Relaxed structures: KNiAu3C6N6

One point defect at a time was put into KNiAu3C6N6: C vacancy; N-on-C antisite; H interstitial. The perfect cell has 34 atoms. Its lattice was held, and the atoms relaxed.

KNiAu3C6N6 (P312), spin-polarized, relaxed in r2SCAN:
{"group": "P312", "cell": {"a": 6.808, "c": 7.676}, "sites": [["Au", "3k", 0.3419, 0.1709, 0.5], ["C", "6l", 0.3396, 0.0091, 0.2854], ["K", "1a", 0, 0, 0], ["N", "6l", 0.0922, 0.4265, 0.1623], ["Ni", "1c", "1/3", "2/3", 0]]}

KNiAu3C6N6 (P312), spin-polarized, relaxed in PBEsol:
{"group": "P312", "cell": {"a": 6.683, "c": 7.669}, "sites": [["Au", "3k", 0.3436, 0.1718, 0.5], ["C", "6l", 0.3408, 0.0088, 0.2857], ["K", "1a", 0, 0, 0], ["N", "6l", 0.0934, 0.4285, 0.1604], ["Ni", "1c", "1/3", "2/3", 0]]}

A neutral C vacancy in KNiAu3C6N6 (P312), 34-atom cell, spin-polarized, relaxed in r2SCAN:
33
Lattice="6.8081 0 0 -3.4041 5.896 0 0 0 15.3521" pbc="T T T"
K 0.002 0.107 0.149
Ni -0.085 4.094 0.165
N -0.917 2.597 1.338
N 1.604 4.002 1.375
N -0.829 5.352 1.437
C 5.508 1.984 2.247
C 2.305 3.934 2.299
Au 1.999 0.4 3.046
Au 4.925 0.96 3.842
Au 3.468 3.885 3.906
C 1.398 1.341 4.697
C 1.045 5.858 5.485
C 4.566 3.836 5.555
N 1.059 1.852 5.688
N -1.582 3.856 6.51
N 0.779 5.27 6.45
K 0.031 0.112 7.537
Ni -0.059 4.056 7.815
N 1.636 3.99 8.948
N -0.767 2.547 8.996
N -0.856 5.431 9.025
C 5.659 1.986 9.939
C 2.318 3.975 9.89
C 2.24 0.15 9.961
Au 1.708 1.128 11.602
Au 5.071 1.076 11.602
Au 3.395 3.979 11.556
C 1.144 2.079 13.25
C 4.464 4.021 13.23
C 4.502 0.17 13.277
N 0.774 2.644 14.194
N -1.694 4.075 14.191
N 0.77 5.503 14.238

A neutral C vacancy in KNiAu3C6N6 (P312), 34-atom cell, spin-polarized, relaxed in PBEsol:
33
Lattice="6.6834 0 0 -3.3417 5.788 0 0 0 15.3381" pbc="T T T"
K -0.122 0.447 0.121
Ni -0.366 4.499 0.44
N -1.032 2.892 1.447
N 1.352 4.255 1.447
N -1.06 5.641 1.706
C 5.295 2.188 2.311
C 2.136 4.129 2.307
Au 1.806 0.69 3.415
Au 4.796 1.018 3.828
Au 3.394 3.95 3.823
C 1.287 1.595 5.125
C -2.12 3.71 5.403
C 1.113 5.654 5.4
N 0.976 2.113 6.133
N -1.419 3.582 6.33
N 0.942 4.949 6.317
Ni 0.193 3.529 7.562
K -3.208 5.573 7.611
N -0.591 4.93 8.782
N -0.656 2.177 8.882
N 1.804 3.565 8.87
C -0.928 5.564 9.704
C 5.595 1.731 9.877
C 2.413 3.662 9.866
Au 1.821 0.794 11.283
Au 4.904 1 11.593
Au 3.403 3.867 11.583
C 1.212 1.804 12.874
C 4.273 0.268 13.332
C -2.338 4.073 13.321
N 0.853 2.362 13.838
N -1.774 4.232 14.335
N 0.556 5.618 14.351

A neutral N-on-C antisite in KNiAu3C6N6 (P312), 34-atom cell, spin-polarized, relaxed in r2SCAN:
34
Lattice="6.8081 0 0 -3.4041 5.896 0 0 0 15.3521" pbc="T T T"
Ni -0.036 3.994 0.03
N -0.997 5.541 1.166
N -0.825 2.635 1.31
N 1.569 4.051 1.278
C -1.148 2.025 2.244
C 2.263 3.971 2.205
N -0.898 5.686 2.299
Au 3.384 3.896 3.835
Au 1.854 0.888 3.894
Au 5.135 1.027 3.87
C 4.587 0.03 5.491
C 1.248 1.872 5.462
C 4.509 3.871 5.465
N 0.858 2.46 6.385
N -1.611 3.891 6.399
N 0.855 5.306 6.415
Ni 0.026 3.883 7.654
K -3.375 5.857 7.697
N -0.814 2.471 8.898
N 1.66 3.876 8.909
N -0.791 5.309 8.91
C 2.292 0.019 9.846
C 5.613 1.926 9.85
C 2.319 3.869 9.865
Au 1.735 0.998 11.476
Au 5.019 1.014 11.504
Au 3.392 3.887 11.529
C 1.173 1.96 13.117
C 4.451 0.088 13.159
C 4.46 3.917 13.196
N 0.825 2.515 14.077
N 0.726 5.409 14.116
N -1.691 3.954 14.152
K 6.697 0.102 15.28

A neutral N-on-C antisite in KNiAu3C6N6 (P312), 34-atom cell, spin-polarized, relaxed in PBEsol:
34
Lattice="6.6834 0 0 -3.3417 5.788 0 0 0 15.3381" pbc="T T T"
Ni -0.041 3.925 0.048
N -0.996 5.542 1.086
N -0.817 2.647 1.328
N 1.494 4.025 1.291
C 2.194 3.94 2.225
N -0.975 5.76 2.204
C -1.131 2.021 2.264
Au 3.317 3.839 3.84
Au 1.857 0.922 3.885
Au 5.044 1.008 3.875
C 4.512 0.006 5.484
C 1.259 1.836 5.477
C 4.447 3.795 5.455
N 0.868 2.396 6.426
N -1.55 3.8 6.4
N 0.852 5.174 6.422
Ni 0.039 3.794 7.652
K 3.371 5.726 7.719
N -0.796 2.428 8.881
N 1.625 3.784 8.901
N -0.754 5.194 8.871
C 2.269 0.003 9.824
C 5.508 1.885 9.844
C 2.276 3.773 9.872
Au 1.725 0.962 11.455
Au 4.908 0.974 11.482
Au 3.337 3.787 11.53
C 4.343 0.043 13.123
C 1.179 1.89 13.105
C 4.388 3.817 13.196
N 0.846 2.414 14.097
N 0.689 5.261 14.095
N -1.649 3.852 14.17
K 6.51 0.103 15.22

A neutral H interstitial in KNiAu3C6N6 (P312), 34-atom cell, spin-polarized, relaxed in r2SCAN:
35
Lattice="6.8081 0 0 -3.4041 5.896 0 0 0 15.3521" pbc="T T T"
Ni 0.271 4.019 0.047
N -0.818 2.606 1.163
N 1.932 3.935 1.164
N -0.677 5.363 1.178
C 2.358 0.079 2.098
C -1.156 2.039 2.126
C 2.523 3.928 2.166
Au 1.774 1.052 3.725
Au 5.101 1.098 3.772
Au 3.513 3.932 3.863
C 4.553 0.139 5.417
C 1.209 2.021 5.36
C -2.261 3.943 5.531
N 0.859 2.592 6.308
N 0.829 5.446 6.364
N -1.596 3.977 6.48
K 0.07 0.109 7.576
Ni 0.063 3.997 7.622
N 1.74 3.992 8.765
N -0.72 2.554 8.882
N -0.764 5.378 8.94
C 2.386 3.912 9.723
C -1.126 1.967 9.798
C 2.257 0.04 9.883
Au 5.085 0.988 11.41
Au 1.612 1 11.493
Au 3.285 3.74 11.465
C 4.506 0.038 13.049
C 1.004 1.997 13.094
C 4.02 3.495 13.253
N 0.658 2.62 14.015
N 0.771 5.365 14.008
N 4.366 3.293 14.339
H 4.898 3.046 15.196
K 0.05 0.11 15.318

A neutral H interstitial in KNiAu3C6N6 (P312), 34-atom cell, spin-polarized, relaxed in PBEsol:
35
Lattice="6.6834 0 0 -3.3417 5.788 0 0 0 15.3381" pbc="T T T"
Ni 0.272 3.946 0.042
N -0.844 2.579 1.121
N 1.872 3.841 1.169
N -0.633 5.258 1.171
C 2.338 0.081 2.1
C -1.147 2.021 2.112
C 2.474 3.84 2.173
Au 1.753 1.045 3.72
Au 5.011 1.097 3.763
Au 3.462 3.852 3.858
C 1.19 2.003 5.35
C 4.472 0.147 5.405
C -2.206 3.874 5.524
N 0.845 2.569 6.313
N 0.81 5.352 6.366
N -1.554 3.912 6.49
K 0.07 0.119 7.559
Ni 0.068 3.935 7.614
N 1.706 3.921 8.737
N -0.695 2.527 8.865
N -0.738 5.281 8.92
C 2.342 3.825 9.71
C -1.086 1.943 9.799
C 2.215 0.042 9.876
Au 5.012 0.97 11.408
Au 1.564 0.985 11.482
Au 3.21 3.626 11.45
C 4.414 0.021 13.03
C 0.968 1.962 13.089
C 3.924 3.395 13.24
N 0.635 2.581 14.028
N 0.716 5.244 13.993
N 4.266 3.213 14.338
H 4.858 2.991 15.204
K 0.045 0.091 15.323
